Relaxed structures: VW4Ge3Si7

One point defect at a time was put into VW4Ge3Si7: Si vacancy (site 3 of 7); Si vacancy (site 4 of 7); W vacancy (site 3 of 4). The perfect cell has 30 atoms. Its lattice was held, and the atoms relaxed.

A neutral Si vacancy (site 3 of 7) in VW4Ge3Si7 (Cm), 30-atom cell, relaxed in PBEsol:
29
Lattice="-0.5322 4.5521 4.5332 0.5322 4.5521 -4.5332 -9.9301 -2.2761 -0.0457" pbc="T T T"
W -3.63 4.551 -2.665
Si -1.057 4.552 -2.422
Ge -8.312 2.277 -2.165
V -5.774 2.323 -1.863
Ge -3.189 2.225 -1.525
Si -0.491 2.276 -1.208
Si -0.501 6.828 -1.199
W -7.893 0 -0.923
W -7.808 4.551 -0.916
Si -5.255 4.552 -0.647
Si -2.705 0.001 -0.265
Si -2.622 4.552 -0.291
W -0.016 4.559 -0.004
Si -7.27 2.246 0.252
Si -7.277 6.856 0.252
Ge -4.777 2.159 0.535
Ge -4.78 6.944 0.533
W -2.032 2.277 0.915
W -2.038 6.828 0.917
Si -9.386 4.551 1.148
Si -9.412 0.002 1.156
Si -6.735 -0.001 1.458
Si -6.714 4.553 1.631
W -4.146 4.554 1.721
Si -1.593 4.555 2.122
Ge -8.844 2.274 2.371
V -6.303 2.229 2.669
Ge -3.721 2.329 3.007
W -0.559 4.545 4.527

A neutral Si vacancy (site 4 of 7) in VW4Ge3Si7 (Cm), 30-atom cell, relaxed in PBEsol:
29
Lattice="-0.5322 4.5521 4.5332 0.5322 4.5521 -4.5332 -9.9301 -2.2761 -0.0457" pbc="T T T"
Si -6.234 4.552 -3.05
W -3.666 4.554 -2.739
Si -1.045 4.551 -2.427
Ge -8.275 2.227 -2.165
V -5.755 2.327 -1.829
Ge -3.149 2.28 -1.517
Ge -3.149 6.825 -1.513
Si -0.485 2.273 -1.217
Si -0.488 6.829 -1.201
W -7.844 4.553 -0.988
W -7.869 -0.002 -0.856
Si -5.311 0 -0.816
Si -5.289 4.553 -0.635
Si -2.635 0.001 -0.277
Si -2.609 4.55 -0.288
W -0.035 4.55 -0.01
Si -7.32 2.345 0.279
Si -7.315 6.76 0.281
Ge -4.822 2.308 0.593
Ge -4.815 6.799 0.593
W -2.049 2.27 0.912
W -2.035 6.834 0.913
Si -9.296 4.55 1.13
Si -9.4 0 1.164
W -4.111 4.552 1.798
Si -1.586 4.553 2.118
Ge -8.805 2.324 2.368
V -6.284 2.227 2.703
W -0.561 4.554 4.522

A neutral W vacancy (site 3 of 4) in VW4Ge3Si7 (Cm), 30-atom cell, relaxed in PBEsol:
29
Lattice="-0.5322 4.5521 4.5332 0.5322 4.5521 -4.5332 -9.9301 -2.2761 -0.0457" pbc="T T T"
W 0.504 4.554 -4.522
Si -6.261 4.551 -2.999
W -3.664 4.551 -2.742
Si -1.057 4.562 -2.417
Ge -8.294 2.12 -2.094
V -5.749 2.281 -1.866
Ge -3.11 2.27 -1.531
Si -0.413 2.279 -1.191
Si -0.454 6.826 -1.238
W -7.824 4.551 -0.915
Si -5.38 -0.001 -0.713
Si -5.258 4.553 -0.684
Si -2.642 0.004 -0.281
Si -2.613 4.549 -0.278
W -0.026 4.552 0.015
Si -7.324 2.22 0.256
Si -7.329 6.884 0.258
Ge -4.78 2.275 0.562
Ge -4.781 6.83 0.566
W -2.052 2.275 0.914
W -2.028 6.832 0.902
Si -9.358 -0.001 1.116
Si -9.415 4.554 1.1
Si -6.8 4.55 1.505
W -4.177 4.554 1.787
Si -1.585 4.544 2.119
Ge -8.827 2.427 2.441
V -6.284 2.27 2.664
Ge -3.676 2.284 3.004
